Trigonal SnPtS4 from first principles

This crystal was built from SnPtSe4 (P-3m1; itself made from SnSe2 by substitution) by replacing Se by S.

How was it computed?
rVV10: plane-wave DFT, gave the structure
HSE03: hybrid DFT, at the rVV10 geometry
r2SCAN+rVV10: meta-GGA DFT, relaxed for itself

Computing times, on virtual CPUs of a shared Intel Xeon (Granite Rapids) server
Method | k-points | One run
rVV10 | 11×11×3 | 32 s on 1 CPU
r2SCAN+rVV10 | 11×11×3 | 26 s on 1 CPU
HSE03 | 6×6×2 | 61 s on 2 CPUs
One run is the wall time to compute the 6-atom cell from scratch, at fixed geometry with those k-points, plus any analysis of its bands, orbitals and charges, which differs between methods.

Spin-orbit coupling is left out of the properties listed below, though the crystal holds Pt. The formation energy's elemental references include the S8 molecule. The geometry comes from the rVV10 functional, which tends to make lattice constants too large, by up to about 3%.

Where are the atoms?
The crystal is trigonal (P-3m1). Its primitive cell in extended XYZ format, in Å:
6
Lattice="1.8388 -3.1848 0 1.8388 3.1848 0 0 0 10.9264" pbc="T T T"
S 1.839 1.062 4.249
S 1.839 -1.062 1.512
S 1.839 1.062 9.414
S 1.839 -1.062 6.678
Sn 0 0 0
Pt 0 0 5.463

Sn has 6 S at 2.61 Å; Pt has 6 S at 2.45 Å.

What is known of its stability?
At 0 K, rVV10 finds no imaginary vibration at the zone centre.

What does the calculation predict?
Property | Method and value
Band gap (eV) | rVV10 gives 0.50, HSE03 gives 1.06, r2SCAN+rVV10 gives 1.09
Formation energy (eV/atom) | rVV10 gives −0.474, r2SCAN+rVV10 gives −0.549
Volume per atom (Å³) | rVV10 gives 21.33, r2SCAN+rVV10 gives 20.96
Bulk modulus (GPa) | rVV10 gives 45
Harmonic-mean electron mass (m_e) | rVV10 gives 0.413, r2SCAN+rVV10 gives 0.449
Harmonic-mean hole mass (m_e) | r2SCAN+rVV10 gives 0.98

In rVV10 the gap is indirect; the valence edge is mainly S p; the conduction edge is mainly S p and Sn s.